Relaxed structures: TaWSi4

One point defect at a time was put into TaWSi4: Si vacancy (next to 5 Si, 2 Ta and 3 W); Ta vacancy; W vacancy. The perfect cell has 36 atoms. Its lattice was held, and the atoms relaxed.

TaWSi4 (C2/m), relaxed in PBE (VASP):
{"group": "C2/m", "cell": {"a": 8.656, "b": 3.258, "c": 6.52, "beta": 112.04}, "sites": [["Si", "4i", 0.1664, 0.5, 0.3291], ["Si", "4i", 0.1666, 0.5, 0.8368], ["Ta", "2c", 0, 0, 0.5], ["W", "2a", 0, 0, 0]]}

A neutral Si vacancy (next to 5 Si, 2 Ta and 3 W) in TaWSi4 (C2/m), 36-atom cell, relaxed in PBE (VASP):
35
Lattice="-1.8487 4.8865 -6.0538 -1.8487 -4.8865 -6.0538 -8.6559 0 -0.0472" pbc="T T T"
Si -7.495 0 -10.198
Ta -9.259 -1.663 -9.081
Ta -4.967 0 -9.09
Ta -9.259 1.663 -9.081
Si -11.111 0 -8.157
Si -6.812 -1.629 -8.073
Si -6.812 1.629 -8.073
Si -2.476 -3.251 -8.045
Si -2.476 3.251 -8.045
Si -4.334 -1.631 -7.058
Si -8.65 0 -7.063
Si -4.334 1.631 -7.058
Si -8.65 -3.326 -6.97
Si -8.65 3.326 -6.97
W -6.133 -3.208 -6.1
W -1.854 -1.615 -6.064
W -6.18 0 -6.072
W -1.854 1.615 -6.064
W -6.133 3.208 -6.1
Si -3.711 -3.26 -5.078
Si -8.019 -1.688 -5.098
Si -3.698 0 -5.08
Si -8.019 1.688 -5.098
Si -3.711 3.26 -5.078
Si -9.837 -3.334 -4.177
Si -9.837 3.334 -4.177
Si -5.55 -1.629 -4.078
Si -9.867 0 -4.133
Si -5.55 1.629 -4.078
Ta -3.078 -1.633 -3.05
Ta -7.417 0 -3.056
Ta -3.078 1.633 -3.05
Si -4.947 0 -1.935
Si -2.483 0 -0.988
W -0.07 0 -0.035

A neutral Ta vacancy in TaWSi4 (C2/m), 36-atom cell, relaxed in PBE (VASP):
{"group": "C2/m", "cell": {"a": 12.66, "b": 9.773, "c": 8.656, "beta": 107.29}, "sites": [["Si", "4i", 0.0847, 0, 0.7507], ["Si", "4i", 0.0888, 0.5, 0.2529], ["Si", "4i", 0.1674, 0, 0.4999], ["Si", "4i", 0.1696, 0.5, 0.004], ["Si", "8j", 0.0831, 0.3412, 0.7428], ["Si", "8j", 0.0865, 0.1669, 0.2534], ["Si", "8j", 0.1649, 0.3377, 0.5023], ["Si", "8j", 0.1682, 0.1677, 0.9993], ["Ta", "2a", 0, 0, 0], ["Ta", "4g", 0, 0.3347, 0], ["Ta", "4h", 0, 0.1676, 0.5], ["W", "4i", 0.2488, 0, 0.2468], ["W", "8j", 0.249, 0.3339, 0.2503]]}

A neutral W vacancy in TaWSi4 (C2/m), 36-atom cell, relaxed in PBE (VASP):
{"group": "C2/m", "cell": {"a": 12.66, "b": 9.773, "c": 8.656, "beta": 107.29}, "sites": [["Si", "4i", 0.081, 0.5, 0.2491], ["Si", "4i", 0.083, 0, 0.7472], ["Si", "4i", 0.1636, 0, 0.4993], ["Si", "4i", 0.1645, 0.5, 0.9965], ["Si", "8j", 0.0764, 0.1606, 0.239], ["Si", "8j", 0.0816, 0.3344, 0.7481], ["Si", "8j", 0.1624, 0.1648, 0.9978], ["Si", "8j", 0.1636, 0.3319, 0.4956], ["Ta", "4i", 0.2496, 0.5, 0.7478], ["Ta", "8j", 0.2497, 0.1658, 0.7511], ["W", "2d", 0, 0.5, 0.5], ["W", "4g", 0, 0.3357, 0], ["W", "4h", 0, 0.1664, 0.5]]}
